Crystal record: CaHfSiO5 (C2/c)

The starting structure is a calculated one from the Alexandria database (agm005064045).

Method
The geometry is from r2SCAN (our DFT code, 500 eV cutoff) under symmetry constraints. Values from the machine-learned potential MACE-MPA-0 follow a separate relaxation.

Computing times, on virtual CPUs of a shared AMD EPYC server
Method | k-points | One run
r2SCAN (our DFT code) | 5×5×4 | 88 s on 1 CPU
r2SCAN (VASP) | 5×5×4 | not given
TM (VASP) | 5×5×4 | not given
mBJ (VASP) | 5×5×4 | not given
HSE06 (our DFT code) | 2×2×2 | 55 s on 1 CPU
DD-r2SCANH (VASP) | 3×3×2 | not given
HSE06 (VASP) | 2×2×2 | not given
MACE-MPA-0 | n/a | under 1 s on 1 CPU
One run is the wall time to compute the 16-atom cell from scratch, at fixed geometry with those k-points, plus any analysis of its bands, orbitals and charges, which differs between methods. One run of DD-r2SCANH (VASP) leaves out the run for its permittivity. Semilocal runs correct the energies, forces and stresses of HSE06 (our DFT code) and HSE06 (VASP) for a coarse k-mesh, and a single run's time leaves them out.

Structure
The crystal is monoclinic (C2/c). Its primitive cell in POSCAR format:
CaHfSiO5
1.0
3.3691 -4.4518 0.0056
3.3691 4.4518 0.0056
-2.9457 0 6.7526
O Si Ca Hf
10 2 2 2
Direct
0.9133 0.0867 0.75
0.0867 0.9133 0.25
0.8923 0.3204 0.1302
0.1077 0.6796 0.8698
0.6796 0.1077 0.3698
0.3204 0.8923 0.6302
0.7408 0.6099 0.407
0.2592 0.3901 0.593
0.3901 0.2592 0.093
0.6099 0.7408 0.907
0.3205 0.6795 0.75
0.6795 0.3205 0.25
0.6658 0.3342 0.75
0.3342 0.6658 0.25
0 0 0.5
0 0 0

Ca has 5 O at 2.20 to 2.48 Å; Hf has 6 O at 2.00 to 2.13 Å; Si has 4 O at 1.64 Å.

Stability
At 0 K, PBEsol in our DFT code finds it unstable, with imaginary vibration at the zone centre (down to 58i cm⁻¹).

Properties
Property | r2SCAN | MACE-MPA-0
Formation energy (eV/atom) | −3.467 | −3.388